Orthorhombic Cr2O3S3 from first principles

Cr2O3S3 was derived from Mo2O3S3 (Cmm2; itself made from WO3 by substitution) by replacing Mo by Cr.

How was it computed?
The DFT code relaxed the cell in PBE+D3(BJ), with the DFT code's soft PAW datasets, plane waves to 420 eV, Gaussian smearing of 0.1 eV.

Computing times, on virtual CPUs of a shared Intel Xeon (Granite Rapids) server
Method | k-points | One run
PBE+D3(BJ) | 7×7×6 | 2.6 min on 4 CPUs
One run is the wall time to compute the 8-atom cell from scratch, at fixed geometry with those k-points, plus any analysis of its bands, orbitals and charges, which differs between methods.

An atom moved by 1.2 Å as the cell relaxed, so its bonds may not be those that it was built with. The cell's proportions changed by 29% as it relaxed. A machine-learned potential finds that this structure, once disturbed, distorts and gains at least 186 meV per atom. The density of states is a broadened average over interpolated bands, and can be 20% or more from the value at the Fermi level itself. The orbitals' densities at the program's own Fermi level add up to more than the PBE+D3(BJ) density of states. Two such values in three are over 10% too low, and some by half. The formation energy's elemental references include the S8 molecule. Bulk Cr2O3S3 was computed with parallel spins. At its relaxed geometry under PBE+D3(BJ), the lower of two antiparallel starts ends within 15 meV per magnetic atom, so the true order is left open.

Where are the atoms?
The crystal is orthorhombic, Cmm2 (No. 35), with a = 6.189 Å, b = 9.436 Å, c = 6.782 Å. Its sites are O 2b (0, 1/2, 0.743), 4d (0.250, 0, 0.113); S 2a (0, 0, 0.553), 4e (0, 0.163, 0.756); Cr 2a (0, 0, 0.990), 2b (0, 1/2, 0.977).

What does the calculation predict?
Method | Formation energy (eV/atom) | Spin moment per atom (μB) | Volume per atom (Å³) | Density of states at E_F (states/eV per atom)
PBE+D3(BJ) | −0.796 | 0.50 | 24.76 | 0.20

It has no band gap in PBE+D3(BJ), and the states at the Fermi level are mainly Cr d and O p.